Relaxed structures: ZnSiN2

Biaxial strain was applied to ZnSiN2 in the (0001) plane. Positive strain is tensile. Indices refer to the conventional cell of the ordered crystal (P3m1). The atoms and the rest of the lattice relaxed, so that the only stress is the imposed one.

ZnSiN2 (P3m1), -1.2% biaxial strain in the (0001) plane, relaxed in PBE (VASP):
{"group": "P3m1", "cell": {"a": 3.036, "c": 5.298}, "sites": [["N", "1a", 0, 0, 0.8348], ["N", "1c", "2/3", "1/3", 0.3962], ["Si", "1a", 0, 0, 0.5226], ["Zn", "1c", "2/3", "1/3", 0.9964]]}

ZnSiN2 (P3m1), +1.2% biaxial strain in the (0001) plane, relaxed in PBE (VASP):
{"group": "P3m1", "cell": {"a": 3.109, "c": 5.245}, "sites": [["N", "1a", 0, 0, 0.8387], ["N", "1c", "2/3", "1/3", 0.3977], ["Si", "1a", 0, 0, 0.5218], ["Zn", "1c", "2/3", "1/3", 0.9918]]}

ZnSiN2 (P3m1), +2.4% biaxial strain in the (0001) plane, relaxed in PBE (VASP):
{"group": "P3m1", "cell": {"a": 3.146, "c": 5.219}, "sites": [["N", "1a", 0, 0, 0.8407], ["N", "1c", "2/3", "1/3", 0.3983], ["Si", "1a", 0, 0, 0.5215], ["Zn", "1c", "2/3", "1/3", 0.9896]]}

ZnSiN2 (P3m1), +2.4% biaxial strain in the (0001) plane, other dimensions held, relaxed in PBE (VASP):
{"group": "P3m1", "cell": {"a": 3.146, "c": 5.271}, "sites": [["N", "1a", 0, 0, 0.8393], ["N", "1c", "2/3", "1/3", 0.399], ["Si", "1a", 0, 0, 0.5226], ["Zn", "1c", "2/3", "1/3", 0.9891]]}
